Relaxed structures: In2GaAlSb4

In In2GaAlSb4, one Ga atom in 4 was replaced by Ge or Hg. All runs used one cell of 32 atoms, in which the atoms and the lattice relaxed.

In2GaAlSb4 (P1), relaxed in r2SCAN (our DFT code):
32
Lattice="-7.4385 -6.7286 -0.0046 -6.0928 2.245 -7.6793 8.7855 -2.2421 -7.6664" pbc="T T T"
Sb -4.136 -4.482 -13.817
In -1.342 -4.485 -13.396
Sb -0.588 -2.241 -11.871
Ga -5.395 -4.483 -11.479
Ga 2.044 -2.241 -11.474
Sb -4.68 -6.726 -10.167
Sb 2.759 -4.484 -10.161
Sb -4.68 -2.24 -10.168
Al -2.05 -6.727 -9.629
Al -9.489 -4.483 -9.636
Al -2.05 -2.241 -9.63
Sb -1.456 -4.483 -8.269
Sb -8.895 -2.24 -8.275
Sb 5.983 -2.241 -8.263
Sb -1.456 0.003 -8.27
In 1.321 -4.485 -7.712
In -6.118 -2.241 -7.718
In 1.321 0.001 -7.713
Sb -5.482 -4.484 -6.144
Sb 1.956 -2.241 -6.138
Sb -5.483 0.002 -6.145
In -2.689 -4.486 -5.723
In 4.75 -2.243 -5.718
In -2.689 0 -5.724
Sb -1.934 -6.729 -4.197
Sb -9.374 -4.485 -4.204
Sb -1.935 -2.243 -4.198
Ga -6.741 -4.485 -3.806
Ga 0.698 -2.242 -3.801
Sb -6.026 -6.728 -2.494
Al -3.396 -2.242 -1.957
In -0.026 0 -0.04

In2GaAlSb4 (P1), relaxed in PBE (our DFT code):
32
Lattice="-7.531 -6.7951 -0.0055 -6.1702 2.2682 -7.7812 8.8962 -2.2668 -7.7679" pbc="T T T"
Sb -4.188 -4.528 -14
In -1.362 -4.531 -13.578
Sb -0.599 -2.265 -12.022
Ga -5.461 -4.528 -11.632
Ga 2.071 -2.265 -11.626
Sb -4.732 -6.794 -10.297
Sb 2.8 -4.53 -10.291
Sb -4.733 -2.262 -10.297
Al -2.076 -6.794 -9.759
Al -9.61 -4.527 -9.766
Al -2.078 -2.263 -9.76
Sb -1.473 -4.529 -8.381
Sb -9.007 -2.261 -8.387
Sb 6.059 -2.265 -8.374
Sb -1.474 0.003 -8.381
In 1.338 -4.531 -7.82
In -6.195 -2.263 -7.826
In 1.337 0.001 -7.82
Sb -5.551 -4.528 -6.225
Sb 1.981 -2.265 -6.219
Sb -5.552 0.003 -6.226
In -2.725 -4.532 -5.803
In 4.807 -2.268 -5.797
In -2.726 -0.001 -5.804
Sb -9.494 -4.529 -4.253
Sb -1.961 -6.797 -4.247
Sb -1.962 -2.266 -4.247
Ga -6.824 -4.529 -3.857
Ga 0.708 -2.265 -3.851
Sb -6.095 -6.794 -2.522
Al -3.441 -2.264 -1.985
In -0.026 0 -0.046

Ge substituting for Ga in In2GaAlSb4 (P1), 1 in 4, relaxed in r2SCAN (our DFT code):
32
Lattice="-7.4561 -6.7684 -0.0009 -6.1171 2.2735 -7.6881 8.8056 -2.2504 -7.6574" pbc="T T T"
Sb -4.156 -4.484 -13.823
In -1.359 -4.475 -13.396
Sb -0.594 -2.234 -11.866
Ga -5.411 -4.488 -11.475
Ga 2.045 -2.196 -11.472
Sb -4.699 -6.725 -10.157
Sb -4.702 -2.25 -10.165
Sb 2.771 -4.43 -10.148
Al -2.068 -6.754 -9.609
Al -9.509 -4.504 -9.637
Al -2.069 -2.244 -9.629
Sb -1.47 -4.495 -8.265
Sb -8.937 -2.24 -8.288
Sb 5.994 -2.246 -8.261
Sb -1.464 0.011 -8.275
In 1.312 -4.51 -7.704
In -6.156 -2.228 -7.723
In 1.314 -0.009 -7.704
Sb -5.487 -4.493 -6.168
Sb -5.504 0.021 -6.155
Sb 1.968 -2.259 -6.141
In -2.687 -4.514 -5.703
In 4.762 -2.261 -5.709
In -2.706 -0.013 -5.734
Sb -1.934 -6.773 -4.193
Sb -9.44 -4.5 -4.224
Sb -1.938 -2.252 -4.197
Ge -6.753 -4.505 -3.784
Ga 0.704 -2.29 -3.803
Sb -6.028 -6.829 -2.478
Al -3.4 -2.253 -1.956
In -0.028 0.001 -0.033

Ge substituting for Ga in In2GaAlSb4 (P1), 1 in 4, relaxed in PBE (our DFT code):
32
Lattice="-7.5369 -6.8335 0.0016 -6.1862 2.3012 -7.7825 8.906 -2.2746 -7.7511" pbc="T T T"
Sb -4.202 -4.525 -13.989
In -1.371 -4.517 -13.56
Sb -0.607 -2.252 -12.006
Ga -5.468 -4.529 -11.611
Ga 2.069 -2.223 -11.614
Sb -4.74 -6.792 -10.275
Sb 2.809 -4.488 -10.266
Sb -4.746 -2.263 -10.284
Al -9.61 -4.537 -9.754
Al -2.086 -6.82 -9.722
Al -2.09 -2.263 -9.746
Sb -1.488 -4.536 -8.368
Sb -9.031 -2.256 -8.388
Sb 6.056 -2.272 -8.366
Sb -1.485 0.017 -8.383
In 1.326 -4.558 -7.797
In -6.22 -2.244 -7.816
In 1.326 -0.009 -7.804
Sb -5.543 -4.536 -6.244
Sb 1.991 -2.279 -6.22
Sb -5.563 0.03 -6.232
In -2.71 -4.558 -5.77
In 4.817 -2.285 -5.78
In -2.733 -0.01 -5.806
Sb -9.546 -4.539 -4.266
Sb -1.957 -6.84 -4.237
Sb -1.965 -2.27 -4.242
Ga 0.713 -2.306 -3.851
Ge -6.828 -4.547 -3.837
Sb -6.087 -6.878 -2.504
Al -3.435 -2.281 -1.979
In -0.035 0.003 -0.037

Ge substituting for Ga in In2GaAlSb4 (P1), 1 in 4, relaxed in PBE+D3 (CP2K):
32
Lattice="-7.5095 -6.7958 -0.0035 -6.1608 2.2796 -7.7371 8.869 -2.2627 -7.7083" pbc="T T T"
Sb -4.189 -4.511 -13.902
In -1.372 -4.509 -13.488
Sb -0.609 -2.256 -11.941
Ga -5.459 -4.477 -11.53
Ga 2.05 -2.207 -11.525
Sb -4.722 -6.745 -10.22
Sb 2.807 -4.465 -10.205
Sb -4.727 -2.234 -10.216
Al -2.082 -6.79 -9.676
Al -9.572 -4.525 -9.706
Al -2.083 -2.259 -9.695
Sb -1.478 -4.521 -8.327
Sb -8.996 -2.258 -8.343
Sb 6.036 -2.266 -8.323
Sb -1.475 0.005 -8.335
In 1.323 -4.545 -7.762
In -6.2 -2.234 -7.767
In 1.324 -0.02 -7.764
Sb -5.514 -4.522 -6.227
Sb 1.987 -2.277 -6.191
Sb -5.551 0.024 -6.186
In 4.797 -2.281 -5.754
In -2.734 -0.019 -5.781
In -2.702 -4.541 -5.749
Sb -9.516 -4.53 -4.25
Sb -1.955 -6.808 -4.223
Sb -1.96 -2.264 -4.228
Ge -6.799 -4.524 -3.825
Ga 0.704 -2.274 -3.835
Sb -6.057 -6.839 -2.485
Al -3.418 -2.273 -1.973
In -0.033 0.006 -0.035

Hg substituting for Ga in In2GaAlSb4 (P1), 1 in 4, relaxed in r2SCAN (our DFT code):
32
Lattice="-7.4582 -6.7563 -0.0183 -6.1149 2.2454 -7.7345 8.7743 -2.2288 -7.6833" pbc="T T T"
Sb -4.2 -4.467 -13.919
In -1.409 -4.49 -13.476
Sb -0.615 -2.247 -11.942
Ga -5.438 -4.493 -11.562
Ga 2.022 -2.225 -11.509
Sb -4.71 -2.258 -10.259
Sb -4.739 -6.729 -10.244
Sb 2.768 -4.39 -10.156
Al -2.108 -6.736 -9.689
Al -9.519 -4.539 -9.68
Al -2.075 -2.243 -9.69
Sb -1.465 -4.489 -8.333
Sb -8.947 -2.256 -8.349
Sb 6.003 -2.204 -8.279
Sb -1.456 -0.021 -8.293
In -6.158 -2.281 -7.816
In 1.324 0.008 -7.754
In 1.309 -4.443 -7.744
In -6.112 2.224 -7.745
Sb -5.481 -4.496 -6.254
Sb -5.544 -0.052 -6.193
Sb 1.95 -2.219 -6.139
In -2.707 -4.487 -5.781
In -2.753 -0.012 -5.765
In 4.752 -2.235 -5.734
Sb -9.504 -4.515 -4.281
Sb -1.966 -6.734 -4.222
Sb -1.949 -2.247 -4.225
Hg -6.769 -4.508 -3.771
Ga 0.69 -2.254 -3.795
Sb -6.021 -6.846 -2.456
Al -3.39 -2.217 -1.952

Hg substituting for Ga in In2GaAlSb4 (P1), 1 in 4, relaxed in PBE (our DFT code):
32
Lattice="-7.5425 -6.8313 -0.0161 -6.1807 2.2693 -7.8169 8.8727 -2.2499 -7.7675" pbc="T T T"
Sb -4.247 -4.514 -14.071
In -1.426 -4.539 -13.621
Sb -0.624 -2.271 -12.067
Ga -5.496 -4.54 -11.684
Ga 2.047 -2.248 -11.629
Sb -4.752 -2.281 -10.365
Sb -4.785 -6.801 -10.348
Sb 2.807 -4.441 -10.266
Al -2.132 -6.809 -9.793
Al -9.623 -4.59 -9.78
Al -2.094 -2.267 -9.793
Sb -1.481 -4.538 -8.428
Sb -9.045 -2.281 -8.44
Sb 6.068 -2.225 -8.374
Sb -1.472 -0.02 -8.386
In -6.223 -2.308 -7.901
In 1.325 -4.489 -7.831
In 1.34 0.012 -7.839
In -6.179 2.247 -7.83
Sb -5.543 -4.545 -6.317
Sb -5.607 -0.053 -6.261
Sb 1.971 -2.242 -6.208
In -2.737 -4.536 -5.845
In 4.804 -2.258 -5.796
In -2.786 -0.012 -5.827
Sb -1.993 -6.807 -4.261
Sb -9.612 -4.566 -4.319
Sb -1.973 -2.271 -4.266
Hg -6.849 -4.559 -3.811
Ga 0.701 -2.277 -3.833
Sb -6.083 -6.915 -2.479
Al -3.426 -2.241 -1.972

Hg substituting for Ga in In2GaAlSb4 (P1), 1 in 4, relaxed in PBE+D3 (CP2K):
32
Lattice="-7.5015 -6.7948 -0.0166 -6.1477 2.2572 -7.7728 8.8225 -2.2365 -7.7211" pbc="T T T"
Sb -4.221 -4.491 -13.991
In -1.414 -4.516 -13.541
Sb -0.629 -2.257 -11.997
Ga -5.471 -4.524 -11.613
Ga 2.025 -2.205 -11.558
Sb -4.757 -6.756 -10.27
Sb -4.728 -2.276 -10.299
Sb 2.794 -4.397 -10.212
Al -2.116 -6.771 -9.733
Al -9.571 -4.565 -9.727
Al -2.087 -2.257 -9.733
Sb -1.475 -4.515 -8.373
Sb -9.002 -2.269 -8.395
Sb 6.039 -2.214 -8.327
Sb -1.47 -0.019 -8.336
In -6.197 -2.289 -7.853
In 1.318 -4.476 -7.799
In 1.322 0.011 -7.783
Sb -5.518 -4.516 -6.282
Sb 1.96 -2.239 -6.182
Sb -5.579 -0.046 -6.226
In -2.73 -4.512 -5.806
In 4.775 -2.248 -5.769
In -2.773 -0.018 -5.791
Sb -9.563 -4.546 -4.297
Sb -1.987 -6.774 -4.24
Sb -1.956 -2.262 -4.242
Hg -6.812 -4.526 -3.781
Ga 0.71 -2.273 -3.811
Sb -6.044 -6.881 -2.47
Al -3.407 -2.23 -1.966
In 0.008 -0.017 -0.024
